Relaxed structures: In2Al5AsSb4P2

A uniaxial stress strained In2Al5AsSb4P2 along [100]. Positive strain is tensile. Indices refer to the conventional cell of the ordered crystal (Cm). The atoms and the rest of the lattice relaxed, so that the only stress is the imposed one.

In2Al5AsSb4P2 (Cm), -1% uniaxial strain along [100], relaxed in PBEsol:
{"group": "Cm", "cell": {"a": 18.201, "b": 4.243, "c": 10.385, "beta": 111.48}, "sites": [["Al", "2a", 0.0117, 0, 0.0066], ["Al", "2a", 0.2094, 0.5, 0.1137], ["Al", "2a", 0.2979, 0, 0.8777], ["Al", "2a", 0.3645, 0.5, 0.5604], ["Al", "2a", 0.4149, 0, 0.2932], ["As", "2a", 0.2814, 0, 0.1029], ["In", "2a", 0.0603, 0.5, 0.7226], ["In", "2a", 0.1413, 0, 0.4293], ["P", "2a", 0.0715, 0.5, 0.9778], ["P", "2a", 0.4223, 0, 0.5296], ["Sb", "2a", 0.1506, 0, 0.6998], ["Sb", "2a", 0.2209, 0.5, 0.374], ["Sb", "2a", 0.3667, 0.5, 0.8185], ["Sb", "2a", 0.4866, 0.5, 0.2439]]}

In2Al5AsSb4P2 (Cm), -0.5% uniaxial strain along [100], relaxed in PBEsol:
{"group": "Cm", "cell": {"a": 18.293, "b": 4.236, "c": 10.384, "beta": 111.69}, "sites": [["Al", "2a", 0.0116, 0, 0.0065], ["Al", "2a", 0.2094, 0.5, 0.1138], ["Al", "2a", 0.2977, 0, 0.8776], ["Al", "2a", 0.3644, 0.5, 0.5604], ["Al", "2a", 0.4149, 0, 0.293], ["As", "2a", 0.2815, 0, 0.1029], ["In", "2a", 0.0603, 0.5, 0.7225], ["In", "2a", 0.1413, 0, 0.4291], ["P", "2a", 0.0716, 0.5, 0.9779], ["P", "2a", 0.4224, 0, 0.5296], ["Sb", "2a", 0.1506, 0, 0.6999], ["Sb", "2a", 0.2209, 0.5, 0.3743], ["Sb", "2a", 0.3667, 0.5, 0.8187], ["Sb", "2a", 0.4867, 0.5, 0.2438]]}

In2Al5AsSb4P2 (Cm), +0.5% uniaxial strain along [100], relaxed in PBEsol:
{"group": "Cm", "cell": {"a": 18.477, "b": 4.221, "c": 10.381, "beta": 112.09}, "sites": [["Al", "2a", 0.0116, 0, 0.0063], ["Al", "2a", 0.2093, 0.5, 0.1139], ["Al", "2a", 0.2975, 0, 0.8774], ["Al", "2a", 0.3643, 0.5, 0.5604], ["Al", "2a", 0.415, 0, 0.2927], ["As", "2a", 0.2815, 0, 0.103], ["In", "2a", 0.0604, 0.5, 0.7221], ["In", "2a", 0.1411, 0, 0.4289], ["P", "2a", 0.0719, 0.5, 0.978], ["P", "2a", 0.4225, 0, 0.5296], ["Sb", "2a", 0.1506, 0, 0.7], ["Sb", "2a", 0.2208, 0.5, 0.3748], ["Sb", "2a", 0.3666, 0.5, 0.8191], ["Sb", "2a", 0.4869, 0.5, 0.2438]]}

In2Al5AsSb4P2 (Cm), +1% uniaxial strain along [100], relaxed in PBEsol:
{"group": "Cm", "cell": {"a": 18.569, "b": 4.214, "c": 10.379, "beta": 112.28}, "sites": [["Al", "2a", 0.0115, 0, 0.0062], ["Al", "2a", 0.2093, 0.5, 0.114], ["Al", "2a", 0.2974, 0, 0.8773], ["Al", "2a", 0.3642, 0.5, 0.5604], ["Al", "2a", 0.4151, 0, 0.2925], ["As", "2a", 0.2816, 0, 0.1031], ["In", "2a", 0.0604, 0.5, 0.7219], ["In", "2a", 0.1411, 0, 0.4287], ["P", "2a", 0.072, 0.5, 0.978], ["P", "2a", 0.4226, 0, 0.5296], ["Sb", "2a", 0.1506, 0, 0.7001], ["Sb", "2a", 0.2208, 0.5, 0.375], ["Sb", "2a", 0.3665, 0.5, 0.8192], ["Sb", "2a", 0.487, 0.5, 0.2438]]}

In2Al5AsSb4P2 (Cm), +1% uniaxial strain along [100], other dimensions held, relaxed in PBEsol:
{"group": "Cm", "cell": {"a": 18.569, "b": 4.228, "c": 10.397, "beta": 112.09}, "sites": [["Al", "2a", 0.0115, 0, 0.0061], ["Al", "2a", 0.2093, 0.5, 0.1142], ["Al", "2a", 0.2972, 0, 0.8771], ["Al", "2a", 0.3642, 0.5, 0.5605], ["Al", "2a", 0.4151, 0, 0.2924], ["As", "2a", 0.2815, 0, 0.1031], ["In", "2a", 0.0604, 0.5, 0.7218], ["In", "2a", 0.1411, 0, 0.4286], ["P", "2a", 0.072, 0.5, 0.978], ["P", "2a", 0.4226, 0, 0.5296], ["Sb", "2a", 0.1505, 0, 0.6999], ["Sb", "2a", 0.2209, 0.5, 0.3752], ["Sb", "2a", 0.3666, 0.5, 0.8194], ["Sb", "2a", 0.4871, 0.5, 0.244]]}
